Relaxed structures: GaAlAs2

Shear strain was applied to GaAlAs2 between [100] and [001]. The strain is the decrease of the right angle between them, in hundredths of a radian. Indices refer to the conventional cell of the ordered crystal (P-4m2). On the cubic axes of the simpler crystal in which Al and Ga aren't told apart, [001] is of the type <100> and [100] is of the type <110>. Only the atoms relaxed in the strained cells.

GaAlAs2 (P-4m2), relaxed in AM05 (VASP):
{"group": "P-4m2", "cell": {"a": 4.02, "c": 11.332}, "sites": [["Al", "2g", 0, 0.5, 0.1254], ["As", "1b", 0.5, 0.5, 0], ["As", "1c", 0.5, 0.5, 0.5], ["As", "2e", 0, 0, 0.2504], ["Ga", "2g", 0, 0.5, 0.6246]]}

GaAlAs2 (P-4m2), relaxed in r2SCAN (our DFT code):
{"group": "P-4m2", "cell": {"a": 4.015, "c": 11.326}, "sites": [["Al", "2g", 0, 0.5, 0.1253], ["As", "1b", 0.5, 0.5, 0], ["As", "1c", 0.5, 0.5, 0.5], ["As", "2e", 0, 0, 0.25], ["Ga", "2g", 0, 0.5, 0.6247]]}

GaAlAs2 (P-4m2), relaxed in LDA (CP2K):
{"group": "P-4m2", "cell": {"a": 3.983, "c": 11.226}, "sites": [["Al", "2g", 0, 0.5, 0.1253], ["As", "1b", 0.5, 0.5, 0], ["As", "1c", 0.5, 0.5, 0.5], ["As", "2e", 0, 0, 0.2499], ["Ga", "2g", 0, 0.5, 0.6247]]}

GaAlAs2 (P-4m2), +1.8% shear strain between [100] and [001], relaxed in PBEsol (our DFT code):
{"group": "Pm", "cell": {"a": 4.012, "b": 4.012, "c": 11.308, "beta": 91.03}, "sites": [["Al", "1a", 0.4975, 0, 0.1253], ["Al", "1b", 0.9985, 0.5, 0.8746], ["As", "1a", 0.0012, 0, 0.2504], ["As", "1a", 0.0026, 0, 0.7497], ["As", "1b", 0.5013, 0.5, 0.5], ["As", "1b", 0.5023, 0.5, 0], ["Ga", "1a", 0.4989, 0, 0.6246], ["Ga", "1b", 0.9977, 0.5, 0.3754]]}

GaAlAs2 (P-4m2), +1.8% shear strain between [100] and [001], relaxed in AM05 (VASP):
{"group": "Pm", "cell": {"a": 4.02, "b": 4.02, "c": 11.333, "beta": 91.03}, "sites": [["Al", "1a", 0.4975, 0, 0.1253], ["Al", "1b", 0.9985, 0.5, 0.8746], ["As", "1a", 0.0011, 0, 0.2504], ["As", "1a", 0.0025, 0, 0.7496], ["As", "1b", 0.5014, 0.5, 0.5], ["As", "1b", 0.5022, 0.5, 0], ["Ga", "1a", 0.4989, 0, 0.6245], ["Ga", "1b", 0.998, 0.5, 0.3754]]}

GaAlAs2 (P-4m2), +1.8% shear strain between [100] and [001], relaxed in LDA (CP2K):
{"group": "Pm", "cell": {"a": 3.984, "b": 3.983, "c": 11.226, "beta": 91.03}, "sites": [["Al", "1a", 0.4979, 0, 0.1253], ["Al", "1b", 0.9987, 0.5, 0.8747], ["As", "1a", 0.0014, 0, 0.2499], ["As", "1a", 0.0024, 0, 0.7501], ["As", "1b", 0.5011, 0.5, 0.5], ["As", "1b", 0.5024, 0.5, 0], ["Ga", "1a", 0.4986, 0, 0.6247], ["Ga", "1b", 0.9975, 0.5, 0.3753]]}

GaAlAs2 (P-4m2), +3.6% shear strain between [100] and [001], relaxed in PBEsol (our DFT code):
{"group": "Pm", "cell": {"a": 4.013, "b": 4.012, "c": 11.309, "beta": 92.06}, "sites": [["Al", "1a", 0.495, 0, 0.1253], ["Al", "1b", 0.9971, 0.5, 0.8746], ["As", "1a", 0.0023, 0, 0.2504], ["As", "1a", 0.0051, 0, 0.7498], ["As", "1b", 0.5026, 0.5, 0.5001], ["As", "1b", 0.5047, 0.5, 0.0001], ["Ga", "1a", 0.4977, 0, 0.6246], ["Ga", "1b", 0.9955, 0.5, 0.3753]]}

GaAlAs2 (P-4m2), +3.6% shear strain between [100] and [001], relaxed in AM05 (VASP):
{"group": "Pm", "cell": {"a": 4.02, "b": 4.02, "c": 11.334, "beta": 92.06}, "sites": [["Al", "1a", 0.4949, 0, 0.1253], ["Al", "1b", 0.9969, 0.5, 0.8746], ["As", "1a", 0.0021, 0, 0.2505], ["As", "1a", 0.005, 0, 0.7497], ["As", "1b", 0.5028, 0.5, 0.5001], ["As", "1b", 0.5045, 0.5, 0.0001], ["Ga", "1a", 0.4979, 0, 0.6245], ["Ga", "1b", 0.9959, 0.5, 0.3753]]}

GaAlAs2 (P-4m2), +3.6% shear strain between [100] and [001], relaxed in LDA (CP2K):
{"group": "Pm", "cell": {"a": 3.984, "b": 3.983, "c": 11.227, "beta": 92.06}, "sites": [["Al", "1a", 0.4957, 0, 0.1252], ["Al", "1b", 0.9974, 0.5, 0.8747], ["As", "1a", 0.0027, 0, 0.25], ["As", "1a", 0.0047, 0, 0.7502], ["As", "1b", 0.5023, 0.5, 0.5001], ["As", "1b", 0.5047, 0.5, 0.0001], ["Ga", "1a", 0.4972, 0, 0.6247], ["Ga", "1b", 0.9952, 0.5, 0.3752]]}

GaAlAs2 (P-4m2), +5.4% shear strain between [100] and [001], relaxed in PBEsol (our DFT code):
{"group": "Pm", "cell": {"a": 4.013, "b": 4.012, "c": 11.312, "beta": 93.09}, "sites": [["Al", "1a", 0.4925, 0, 0.1251], ["Al", "1b", 0.9956, 0.5, 0.8745], ["As", "1a", 0.0035, 0, 0.2504], ["As", "1a", 0.0077, 0, 0.7499], ["As", "1b", 0.5039, 0.5, 0.5001], ["As", "1b", 0.507, 0.5, 0.0002], ["Ga", "1a", 0.4966, 0, 0.6245], ["Ga", "1b", 0.9932, 0.5, 0.3752]]}

GaAlAs2 (P-4m2), +5.4% shear strain between [100] and [001], relaxed in AM05 (VASP):
{"group": "Pm", "cell": {"a": 4.021, "b": 4.02, "c": 11.336, "beta": 93.09}, "sites": [["Al", "1a", 0.4924, 0, 0.1252], ["Al", "1b", 0.9955, 0.5, 0.8745], ["As", "1a", 0.0032, 0, 0.2505], ["As", "1a", 0.0076, 0, 0.7498], ["As", "1b", 0.504, 0.5, 0.5001], ["As", "1b", 0.5068, 0.5, 0.0002], ["Ga", "1a", 0.4969, 0, 0.6245], ["Ga", "1b", 0.9936, 0.5, 0.3752]]}

GaAlAs2 (P-4m2), +5.4% shear strain between [100] and [001], relaxed in r2SCAN (our DFT code):
{"group": "Pm", "cell": {"a": 4.016, "b": 4.015, "c": 11.33, "beta": 93.09}, "sites": [["Al", "1a", 0.4937, 0, 0.1251], ["Al", "1b", 0.9954, 0.5, 0.8746], ["As", "1a", 0.0041, 0, 0.2501], ["As", "1a", 0.0065, 0, 0.7502], ["As", "1b", 0.504, 0.5, 0.5001], ["As", "1b", 0.5063, 0.5, 0.0002], ["Ga", "1a", 0.4961, 0, 0.6246], ["Ga", "1b", 0.9941, 0.5, 0.3751]]}

GaAlAs2 (P-4m2), +5.4% shear strain between [100] and [001], relaxed in LDA (CP2K):
{"group": "Pm", "cell": {"a": 3.985, "b": 3.983, "c": 11.23, "beta": 93.09}, "sites": [["Al", "1a", 0.4935, 0, 0.1251], ["Al", "1b", 0.9959, 0.5, 0.8746], ["As", "1a", 0.004, 0, 0.25], ["As", "1a", 0.007, 0, 0.7503], ["As", "1b", 0.5037, 0.5, 0.5001], ["As", "1b", 0.507, 0.5, 0.0002], ["Ga", "1a", 0.4959, 0, 0.6246], ["Ga", "1b", 0.9931, 0.5, 0.3751]]}
